Relaxed structures: LaY2In6

One point defect at a time was put into LaY2In6: Y vacancy; Y-on-In antisite; Y interstitial. The perfect cell has 27 atoms. Its lattice was held, and the atoms relaxed.

LaY2In6 (P6/mmm), relaxed in PBEsol:
{"group": "P6/mmm", "cell": {"a": 8.503, "c": 3.633}, "sites": [["In", "6k", 0, 0.3359, 0.5], ["La", "1a", 0, 0, 0], ["Y", "2c", "1/3", "2/3", 0]]}

A neutral Y vacancy in LaY2In6 (P6/mmm), 27-atom cell, relaxed in r2SCAN:
{"group": "P-6m2", "cell": {"a": 8.556, "c": 11.169}, "sites": [["In", "6m", 0.0006, 0.3363, 0.5], ["In", "12o", 0.0014, 0.3375, 0.1577], ["La", "1a", 0, 0, 0], ["La", "2g", 0, 0, 0.33], ["Y", "1e", "2/3", "1/3", 0], ["Y", "2h", "1/3", "2/3", 0.3276], ["Y", "2i", "2/3", "1/3", 0.3304]]}

A neutral Y vacancy in LaY2In6 (P6/mmm), 27-atom cell, relaxed in PBEsol:
{"group": "P-6m2", "cell": {"a": 8.503, "c": 10.898}, "sites": [["In", "6m", 0.0005, 0.3361, 0.5], ["In", "12o", 0.0013, 0.3372, 0.1591], ["La", "1a", 0, 0, 0], ["La", "2g", 0, 0, 0.3304], ["Y", "1e", "2/3", "1/3", 0], ["Y", "2h", "1/3", "2/3", 0.328], ["Y", "2i", "2/3", "1/3", 0.3309]]}

A neutral Y-on-In antisite in LaY2In6 (P6/mmm), 27-atom cell, relaxed in r2SCAN:
{"group": "Amm2", "cell": {"a": 11.169, "b": 14.82, "c": 8.556}, "sites": [["In", "2b", 0.5, 0, 0.6682], ["In", "4c", 0.1468, 0, 0.6635], ["In", "4c", 0.1944, 0, 0.3378], ["In", "4e", 0.5, 0.1667, 0.832], ["In", "4e", 0.5, 0.1724, 0.1648], ["In", "8f", 0.1458, 0.1675, 0.1689], ["In", "8f", 0.1849, 0.1687, 0.8318], ["La", "2a", 0, 0, 0.0008], ["La", "4c", 0.3316, 0, 0.9998], ["Y", "2b", 0.5, 0, 0.33], ["Y", "4d", 0, 0.1654, 0.4997], ["Y", "8f", 0.3335, 0.1679, 0.5007]]}

A neutral Y-on-In antisite in LaY2In6 (P6/mmm), 27-atom cell, relaxed in PBEsol:
{"group": "Amm2", "cell": {"a": 10.898, "b": 14.728, "c": 8.503}, "sites": [["In", "2a", 0, 0, 0.3325], ["In", "4c", 0.3091, 0, 0.6623], ["In", "4c", 0.3504, 0, 0.3355], ["In", "4d", 0, 0.1663, 0.1675], ["In", "4d", 0, 0.1727, 0.8349], ["In", "8f", 0.3159, 0.1685, 0.168], ["In", "8f", 0.3517, 0.1678, 0.8316], ["La", "2b", 0.5, 0, 0.9989], ["La", "4c", 0.1684, 0, 0.9986], ["Y", "2a", 0, 0, 0.671], ["Y", "4e", 0.5, 0.1652, 0.5004], ["Y", "8f", 0.1665, 0.1672, 0.5001]]}

A neutral Y interstitial in LaY2In6 (P6/mmm), 27-atom cell, relaxed in r2SCAN:
{"group": "Amm2", "cell": {"a": 11.169, "b": 8.556, "c": 14.82}, "sites": [["In", "4d", 0, 0.164, 0.493], ["In", "4d", 0, 0.1677, 0.161], ["In", "4d", 0, 0.1695, 0.8253], ["In", "8f", 0.2921, 0.1742, 0.1601], ["In", "8f", 0.2961, 0.167, 0.4983], ["In", "8f", 0.3579, 0.1792, 0.826], ["La", "2b", 0.5, 0, 0.0055], ["La", "4c", 0.1621, 0, 0.9841], ["Y", "2b", 0.5, 0, 0.2388], ["Y", "2b", 0.5, 0, 0.4116], ["Y", "2b", 0.5, 0, 0.6444], ["Y", "4c", 0.1593, 0, 0.673], ["Y", "4c", 0.1654, 0, 0.3281]]}

A neutral Y interstitial in LaY2In6 (P6/mmm), 27-atom cell, relaxed in PBEsol:
{"group": "Amm2", "cell": {"a": 10.898, "b": 8.503, "c": 14.728}, "sites": [["In", "4d", 0, 0.1639, 0.5066], ["In", "4d", 0, 0.1676, 0.8392], ["In", "4d", 0, 0.1704, 0.1744], ["In", "8f", 0.2909, 0.1745, 0.8399], ["In", "8f", 0.2951, 0.1671, 0.5019], ["In", "8f", 0.3564, 0.1785, 0.174], ["La", "2b", 0.5, 0, 0.9951], ["La", "4c", 0.1622, 0, 0.0153], ["Y", "2b", 0.5, 0, 0.3554], ["Y", "2b", 0.5, 0, 0.5889], ["Y", "2b", 0.5, 0, 0.7618], ["Y", "4c", 0.1595, 0, 0.3268], ["Y", "4c", 0.1651, 0, 0.6721]]}
